Relaxed structures: AuBiAsBr

Sheets with different numbers of (0001) layers were taken from layered AuBiAsBr, stacked as in the bulk. Indices refer to the conventional cell of the ordered crystal (R3m). Each sheet stands free in vacuum, and its atoms and in-plane lattice relaxed.

A sheet of AuBiAsBr (R3m), 1 layer, relaxed in PBE+D3(BJ) (VASP):
4
Lattice="4.3283 0 0 -2.1641 3.7484 0 0 0 17.0736" pbc="T T F"
As 0 0 6.535
Au 2.164 1.249 7.03
Bi 0 2.499 8.644
Br 2.164 1.249 10.546

A sheet of AuBiAsBr (R3m), 2 layers, relaxed in PBE+D3(BJ) (VASP):
8
Lattice="4.3269 0 0 -2.1635 3.7472 0 0 0 23.7197" pbc="T T F"
As 0 0 6.493
Au 2.163 1.249 7.003
Bi 0 2.498 8.589
Br 2.163 1.249 10.524
As 0 2.498 13.19
Au 0 0 13.732
Bi 2.163 1.249 15.331
Br 0 0 17.233

A sheet of AuBiAsBr (R3m), 3 layers, relaxed in PBE+D3(BJ) (VASP):
12
Lattice="4.3252 0 0 -2.1626 3.7458 0 0 0 30.3657" pbc="T T F"
As 0 0 6.468
Au 2.163 1.249 6.99
Bi 0 2.497 8.569
Br 2.163 1.249 10.524
As 0 2.497 13.145
Au 0 0 13.709
Bi 2.163 1.249 15.264
Br 0 0 17.21
As 2.163 1.249 19.848
Au 0 2.497 20.395
Bi 0 0 21.996
Br 0 2.497 23.9
